Relaxed structures: TiAgCuAl

Films of TiAgCuAl with (110) faces were cut to different thicknesses. Each has the bulk's composition, and bare surfaces. The in-plane lattice was held at the bulk's, and all atoms relaxed.

The (110) surface of TiAgCuAl (P4mm), 4.0 Å film, relaxed in r2SCAN (VASP):
8
Lattice="7.3942 0 0 0 4.0337 0 0 0 15.0067" pbc="T T F"
Ag 0.734 0 6.522
Al 4.857 0 6.489
Cu 6.29 2.017 6.497
Ti 2.906 2.017 6.604
Ti 2.906 0 8.402
Cu 6.29 0 8.51
Ag 0.734 2.017 8.485
Al 4.857 2.017 8.517

The (110) surface of TiAgCuAl (P4mm), 4.0 Å film, relaxed in PBEsol (GPAW):
8
Lattice="7.323 0 0 0 4.0186 0 0 0 15.0067" pbc="T T F"
Ag 0.727 0 6.533
Al 4.81 0 6.494
Cu 6.255 2.009 6.467
Ti 2.854 2.009 6.618
Ti 2.854 0 8.388
Cu 6.255 0 8.539
Ag 0.727 2.009 8.474
Al 4.81 2.009 8.513

The (110) surface of TiAgCuAl (P4mm), 6.0 Å film, relaxed in r2SCAN (VASP):
12
Lattice="7.3942 0 0 0 4.0337 0 0 0 17.0135" pbc="T T F"
Al 4.858 0 6.43
Ag 0.726 0 6.505
Ti 2.863 2.017 6.61
Cu 6.29 2.017 6.567
Ti 2.964 0 8.507
Cu 6.324 0 8.507
Ag 0.8 2.017 8.507
Al 4.801 2.017 8.507
Ti 2.863 2.017 10.403
Cu 6.29 2.017 10.446
Ag 0.726 0 10.509
Al 4.858 0 10.584

The (110) surface of TiAgCuAl (P4mm), 6.0 Å film, relaxed in PBEsol (GPAW):
12
Lattice="7.323 0 0 0 4.0186 0 0 0 17.0135" pbc="T T F"
Al 4.801 0 6.422
Ag 0.734 0 6.521
Ti 2.8 2.009 6.647
Cu 6.258 2.009 6.552
Ti 2.926 0 8.507
Cu 6.279 0 8.507
Ag 0.781 2.009 8.507
Al 4.766 2.009 8.507
Ti 2.8 2.009 10.367
Ag 0.734 0 10.492
Cu 6.258 2.009 10.461
Al 4.801 0 10.591

The (110) surface of TiAgCuAl (P4mm), 8.0 Å film, relaxed in r2SCAN (VASP):
16
Lattice="7.3942 0 0 0 4.0337 0 0 0 19.0202" pbc="T T F"
Ag 0.714 0 6.491
Al 4.868 0 6.48
Ti 2.939 2.017 6.488
Cu 6.269 2.017 6.597
Ti 2.873 0 8.447
Ag 0.812 2.017 8.463
Al 4.75 2.017 8.512
Cu 6.352 0 8.578
Cu 6.352 2.017 10.442
Al 4.75 0 10.508
Ag 0.812 0 10.557
Ti 2.873 2.017 10.573
Cu 6.269 0 12.423
Ti 2.939 0 12.533
Ag 0.714 2.017 12.53
Al 4.868 2.017 12.54

The (110) surface of TiAgCuAl (P4mm), 8.0 Å film, relaxed in PBEsol (GPAW):
16
Lattice="7.323 0 0 0 4.0186 0 0 0 19.0202" pbc="T T F"
Ag 0.719 0 6.519
Al 4.807 0 6.473
Ti 2.863 2.009 6.529
Cu 6.237 2.009 6.588
Ti 2.839 0 8.463
Ag 0.809 2.009 8.479
Al 4.711 2.009 8.505
Cu 6.306 0 8.574
Cu 6.306 2.009 10.446
Ag 0.809 0 10.542
Al 4.711 0 10.515
Ti 2.839 2.009 10.557
Cu 6.237 0 12.433
Ti 2.863 0 12.491
Ag 0.719 2.009 12.501
Al 4.807 2.009 12.547
